Relaxed structures: NaSnP

Films of NaSnP with (11-20) faces were cut to different thicknesses. Each has the bulk's composition, and bare surfaces. Indices refer to the conventional cell of the ordered crystal (P63mc). The in-plane lattice was held at the bulk's, and all atoms relaxed.

NaSnP (P63mc), relaxed in LDA (VASP):
{"group": "P6_3mc", "cell": {"a": 3.835, "c": 11.382}, "sites": [["Na", "2b", "1/3", "2/3", 0.7213], ["P", "2b", "1/3", "2/3", 0.386], ["Sn", "2a", 0, 0, 0.0018]]}

The (11-20) surface of NaSnP (P63mc), 3.8 Å film, relaxed in LDA (VASP):
12
Lattice="11.3811 0 0 0 6.6433 0 0 0 14.9177" pbc="T T F"
P 7.131 1.068 6.479
Na 3.1 1.151 6.507
Na 8.79 5.492 6.507
P 1.441 5.575 6.479
Sn 5.598 2.881 7.238
Sn 11.289 3.762 7.238
Sn 11.289 0.44 7.68
Sn 5.598 6.203 7.68
Na 8.79 2.17 8.411
P 1.441 2.253 8.439
P 7.131 4.39 8.439
Na 3.1 4.473 8.411

The (11-20) surface of NaSnP (P63mc), 5.8 Å film, relaxed in LDA (VASP):
18
Lattice="11.3811 0 0 0 6.6433 0 0 0 16.8353" pbc="T T F"
Na 3.689 0.536 6.277
P 6.157 2.182 6.283
P 0.466 4.461 6.283
Na 9.38 6.108 6.277
Sn 11.267 2.088 6.886
Sn 5.577 4.555 6.886
Sn 6.205 1.013 8.418
P 1.843 1.157 8.418
Na 8.592 2.964 8.418
Na 2.902 3.679 8.418
P 7.534 5.486 8.418
Sn 0.515 5.63 8.418
Sn 11.267 2.088 9.95
Sn 5.577 4.555 9.95
Na 3.689 0.536 10.558
P 6.157 2.182 10.552
P 0.466 4.461 10.552
Na 9.38 6.108 10.558

The (11-20) surface of NaSnP (P63mc), 7.7 Å film, relaxed in LDA (VASP):
24
Lattice="11.3811 0 0 0 6.6433 0 0 0 18.753" pbc="T T F"
Na 3.389 0.749 6.271
Na 9.08 5.895 6.271
P 6.282 1.059 6.518
P 0.592 5.584 6.518
Sn 11.145 3.273 7.197
Sn 5.455 3.37 7.197
Na 8.596 1.936 8.067
Na 2.905 4.707 8.067
P 1.884 2.136 8.234
P 7.574 4.508 8.234
Sn 0.361 0.135 8.704
Sn 6.052 6.508 8.704
Sn 6.052 3.187 10.049
Sn 0.361 3.457 10.049
P 7.574 1.186 10.519
P 1.884 5.457 10.519
Na 2.905 1.386 10.686
Na 8.596 5.258 10.686
Sn 5.455 0.049 11.556
Sn 11.145 6.595 11.556
P 0.592 2.262 12.235
P 6.282 4.381 12.235
Na 9.08 2.573 12.482
Na 3.389 4.07 12.482
